Relaxed structures: MgAgSb

In MgAgSb, every Sb atom was replaced by P, As or Bi. Each began in the structure of MgAgSb, and the atoms and the lattice relaxed within its symmetry.

MgAgSb (P4/nmm), relaxed in r2SCAN+rVV10 (our DFT code):
{"group": "P4/nmm", "origin": 2, "cell": {"a": 4.371, "c": 6.869}, "sites": [["Ag", "2a", 0.25, 0.75, 0], ["Mg", "2c", 0.25, 0.25, 0.6963], ["Sb", "2c", 0.25, 0.25, 0.2792]]}

MgAgSb (P4/nmm), relaxed in rMS-RPBEl (VASP):
{"group": "P4/nmm", "origin": 2, "cell": {"a": 4.47, "c": 6.727}, "sites": [["Ag", "2a", 0.25, 0.75, 0], ["Mg", "2c", 0.25, 0.25, 0.7058], ["Sb", "2c", 0.25, 0.25, 0.2759]]}

MgAgSb (P4/nmm), relaxed in WC (SIESTA):
{"group": "P4/nmm", "origin": 2, "cell": {"a": 4.414, "c": 6.81}, "sites": [["Ag", "2a", 0.25, 0.75, 0], ["Mg", "2c", 0.25, 0.25, 0.7079], ["Sb", "2c", 0.25, 0.25, 0.2815]]}

MgAgP (P4/nmm), relaxed in r2SCAN+rVV10 (our DFT code):
{"group": "P4/nmm", "origin": 2, "cell": {"a": 3.942, "c": 6.745}, "sites": [["Ag", "2a", 0.25, 0.75, 0], ["Mg", "2c", 0.25, 0.25, 0.6565], ["P", "2c", 0.25, 0.25, 0.2771]]}

MgAgP (P4/nmm), relaxed in rMS-RPBEl (VASP):
{"group": "P4/nmm", "origin": 2, "cell": {"a": 3.989, "c": 6.709}, "sites": [["Ag", "2a", 0.25, 0.75, 0], ["Mg", "2c", 0.25, 0.25, 0.6608], ["P", "2c", 0.25, 0.25, 0.2748]]}

MgAgAs (P4/nmm), relaxed in r2SCAN+rVV10 (our DFT code):
{"group": "P4/nmm", "origin": 2, "cell": {"a": 4.035, "c": 6.901}, "sites": [["Ag", "2a", 0.25, 0.75, 0], ["As", "2c", 0.25, 0.25, 0.28], ["Mg", "2c", 0.25, 0.25, 0.6654]]}

MgAgAs (P4/nmm), relaxed in rMS-RPBEl (VASP):
{"group": "P4/nmm", "origin": 2, "cell": {"a": 4.112, "c": 6.809}, "sites": [["Ag", "2a", 0.25, 0.75, 0], ["As", "2c", 0.25, 0.25, 0.276], ["Mg", "2c", 0.25, 0.25, 0.6717]]}

MgAgBi (P4/nmm), relaxed in r2SCAN+rVV10 (our DFT code):
{"group": "P4/nmm", "origin": 2, "cell": {"a": 4.49, "c": 6.906}, "sites": [["Ag", "2a", 0.25, 0.75, 0], ["Bi", "2c", 0.25, 0.25, 0.2908], ["Mg", "2c", 0.25, 0.25, 0.7255]]}

MgAgBi (P4/nmm), relaxed in rMS-RPBEl (VASP):
{"group": "P4/nmm", "origin": 2, "cell": {"a": 4.552, "c": 6.901}, "sites": [["Ag", "2a", 0.25, 0.75, 0], ["Bi", "2c", 0.25, 0.25, 0.2901], ["Mg", "2c", 0.25, 0.25, 0.7328]]}

MgAgBi (P4/nmm), relaxed in HSE06 (our DFT code):
{"group": "P4/nmm", "origin": 2, "cell": {"a": 4.522, "c": 6.957}, "sites": [["Ag", "2a", 0.25, 0.75, 0], ["Bi", "2c", 0.25, 0.25, 0.2886], ["Mg", "2c", 0.25, 0.25, 0.7209]]}

MgAgBi (P4/nmm), relaxed in WC (SIESTA):
{"group": "P4/nmm", "origin": 2, "cell": {"a": 4.505, "c": 6.934}, "sites": [["Ag", "2a", 0.25, 0.75, 0], ["Bi", "2c", 0.25, 0.25, 0.2941], ["Mg", "2c", 0.25, 0.25, 0.7345]]}

MgAgAs (P4/nmm), held on the lattice of MgAgSb, relaxed in r2SCAN (our DFT code):
{"group": "P4/nmm", "origin": 2, "cell": {"a": 4.396, "c": 6.889}, "sites": [["Ag", "2a", 0.25, 0.75, 0], ["As", "2c", 0.25, 0.25, 0.2698], ["Mg", "2c", 0.25, 0.25, 0.6675]]}

MgAgAs (P4/nmm), held on the lattice of MgAgSb, relaxed in PBEsol (our DFT code):
{"group": "P4/nmm", "origin": 2, "cell": {"a": 4.391, "c": 6.75}, "sites": [["Ag", "2a", 0.25, 0.75, 0], ["As", "2c", 0.25, 0.25, 0.2663], ["Mg", "2c", 0.25, 0.25, 0.6767]]}

MgAgAs (P4/nmm), held on the lattice of MgAgSb, relaxed in r2SCAN+rVV10 (our DFT code):
{"group": "P4/nmm", "origin": 2, "cell": {"a": 4.37, "c": 6.87}, "sites": [["Ag", "2a", 0.25, 0.75, 0], ["As", "2c", 0.25, 0.25, 0.2701], ["Mg", "2c", 0.25, 0.25, 0.6685]]}

MgAgAs (P4/nmm), held on the lattice of MgAgSb, relaxed in rMS-RPBEl (VASP):
{"group": "P4/nmm", "origin": 2, "cell": {"a": 4.47, "c": 6.727}, "sites": [["Ag", "2a", 0.25, 0.75, 0], ["As", "2c", 0.25, 0.25, 0.2646], ["Mg", "2c", 0.25, 0.25, 0.6778]]}

MgAgAs (P4/nmm), held on the lattice of MgAgSb, relaxed in HSE06 (our DFT code):
{"group": "P4/nmm", "origin": 2, "cell": {"a": 4.4, "c": 6.9}, "sites": [["Ag", "2a", 0.25, 0.75, 0], ["As", "2c", 0.25, 0.25, 0.2685], ["Mg", "2c", 0.25, 0.25, 0.6643]]}
